Relaxed structures: Cr3Ni5

In Cr3Ni5, every Ni atom was replaced by Fe or Ru. Each began in the structure of Cr3Ni5, and the atoms and the lattice relaxed within its symmetry.

Cr3Ni5 (Cmmm), spin-polarized, relaxed in optPBE-vdW (VASP) (doubtful):
{"group": "Cmmm", "cell": {"a": 7.099, "b": 7.311, "c": 3.511}, "sites": [["Cr", "2a", 0, 0, 0], ["Cr", "4h", 0.2468, 0, 0.5], ["Ni", "2b", 0, 0.5, 0], ["Ni", "4e", 0.25, 0.25, 0], ["Ni", "4j", 0, 0.253, 0.5]]}

Cr3Ni5 (Cmmm), spin-polarized, relaxed in LDA (Quantum ESPRESSO) (doubtful):
{"group": "Cmmm", "cell": {"a": 6.848, "b": 7.147, "c": 3.383}, "sites": [["Cr", "2a", 0, 0, 0], ["Cr", "4h", 0.2418, 0, 0.5], ["Ni", "2b", 0, 0.5, 0], ["Ni", "4e", 0.25, 0.25, 0], ["Ni", "4j", 0, 0.2545, 0.5]]}

Cr3Ni5 (Cmmm), spin-polarized, relaxed in revTPSS (VASP) (doubtful):
{"group": "Cmmm", "cell": {"a": 6.985, "b": 7.194, "c": 3.456}, "sites": [["Cr", "2a", 0, 0, 0], ["Cr", "4h", 0.2481, 0, 0.5], ["Ni", "2b", 0, 0.5, 0], ["Ni", "4e", 0.25, 0.25, 0], ["Ni", "4j", 0, 0.2537, 0.5]]}

Cr3Fe5 (Cmmm), spin-polarized, relaxed in optPBE-vdW (VASP) (doubtful):
{"group": "Cmmm", "cell": {"a": 7.066, "b": 7.082, "c": 3.528}, "sites": [["Cr", "2a", 0, 0, 0], ["Cr", "4h", 0.2471, 0.5, 0.5], ["Fe", "2b", 0, 0.5, 0], ["Fe", "4e", 0.25, 0.25, 0], ["Fe", "4j", 0, 0.2507, 0.5]]}

Cr3Fe5 (Cmmm), spin-polarized, relaxed in LDA (Quantum ESPRESSO) (doubtful):
{"group": "Cmmm", "cell": {"a": 6.835, "b": 6.914, "c": 3.423}, "sites": [["Cr", "2a", 0, 0, 0], ["Cr", "4j", 0, 0.2586, 0.5], ["Fe", "2b", 0, 0.5, 0], ["Fe", "4e", 0.25, 0.25, 0], ["Fe", "4h", 0.2489, 0.5, 0.5]]}

Cr3Fe5 (Cmmm), spin-polarized, relaxed in revTPSS (VASP) (doubtful):
{"group": "Cmmm", "cell": {"a": 6.93, "b": 7.09, "c": 3.491}, "sites": [["Cr", "2a", 0, 0, 0], ["Cr", "4h", 0.2473, 0, 0.5], ["Fe", "2b", 0, 0.5, 0], ["Fe", "4e", 0.25, 0.25, 0], ["Fe", "4j", 0, 0.2549, 0.5]]}

Cr3Ru5 (Cmmm), held on the lattice of Cr3Ni5, relaxed in PBEsol (VASP):
{"group": "Cmmm", "cell": {"a": 6.957, "b": 7.2, "c": 3.436}, "sites": [["Cr", "2a", 0, 0, 0], ["Cr", "4h", 0.2452, 0, 0.5], ["Ru", "2b", 0, 0.5, 0], ["Ru", "4e", 0.25, 0.25, 0], ["Ru", "4j", 0, 0.2418, 0.5]]}

Cr3Ru5 (Cmmm), held on the lattice of Cr3Ni5, relaxed in revTPSS (VASP):
{"group": "Cmmm", "cell": {"a": 6.986, "b": 7.195, "c": 3.455}, "sites": [["Cr", "2a", 0, 0, 0], ["Cr", "4h", 0.2453, 0, 0.5], ["Ru", "2b", 0, 0.5, 0], ["Ru", "4e", 0.25, 0.25, 0], ["Ru", "4j", 0, 0.2417, 0.5]]}
